Relaxed structures: KLaFeTaO6

One point defect at a time was put into KLaFeTaO6: O vacancy (site 2 of 4); O vacancy (site 4 of 4). The perfect cell has 30 atoms. Its lattice was held, and the atoms relaxed.

KLaFeTaO6 (P4mm), spin-polarized, not the ground state, relaxed in PBEsol:
{"group": "P4mm", "cell": {"a": 3.92, "c": 7.923}, "sites": [["Fe", "1a", 0, 0, 0.4979], ["K", "1b", 0.5, 0.5, 0.7289], ["La", "1b", 0.5, 0.5, 0.2851], ["O", "1a", 0, 0, 0.2491], ["O", "1a", 0, 0, 0.7537], ["O", "2c", 0, 0.5, 0.0174], ["O", "2c", 0, 0.5, 0.4799], ["Ta", "1a", 0, 0, 0.9906]]}

A neutral O vacancy (site 2 of 4) in KLaFeTaO6 (P4mm), 30-atom cell, spin-polarized, not the ground state, relaxed in PBEsol:
{"group": "Cmm2", "cell": {"a": 5.544, "b": 16.632, "c": 7.923}, "sites": [["Fe", "2a", 0, 0, 0.48], ["Fe", "4e", 0, 0.3357, 0.4945], ["K", "2b", 0, 0.5, 0.2607], ["K", "4e", 0, 0.1679, 0.269], ["La", "2b", 0, 0.5, 0.6905], ["La", "4e", 0, 0.1654, 0.709], ["O", "2a", 0, 0, 0.7693], ["O", "4c", 0.25, 0.25, 0.5461], ["O", "4c", 0.25, 0.25, 0.9543], ["O", "4e", 0, 0.3225, 0.2427], ["O", "4e", 0, 0.3572, 0.7586], ["O", "8f", 0.2372, 0.0794, 0.5007], ["O", "8f", 0.2439, 0.0831, 0.0222], ["Ta", "2a", 0, 0, 0.0016], ["Ta", "4e", 0, 0.3333, 0.0067]]}

A neutral O vacancy (site 4 of 4) in KLaFeTaO6 (P4mm), 30-atom cell, spin-polarized, not the ground state, relaxed in PBEsol:
{"group": "Cmm2", "cell": {"a": 5.544, "b": 16.632, "c": 7.923}, "sites": [["Fe", "2a", 0, 0, 0.5415], ["Fe", "4e", 0, 0.3344, 0.4964], ["K", "2b", 0, 0.5, 0.2867], ["K", "4e", 0, 0.166, 0.2723], ["La", "2b", 0, 0.5, 0.7237], ["La", "4e", 0, 0.1733, 0.7121], ["O", "2a", 0, 0, 0.2301], ["O", "4c", 0.25, 0.25, 0.0063], ["O", "4c", 0.25, 0.25, 0.5053], ["O", "4e", 0, 0.3207, 0.7547], ["O", "4e", 0, 0.3479, 0.2401], ["O", "8f", 0.2383, 0.0798, 0.5425], ["O", "8f", 0.2452, 0.0817, 0.9514], ["Ta", "2a", 0, 0, 0.0052], ["Ta", "4e", 0, 0.3336, 0.0053]]}
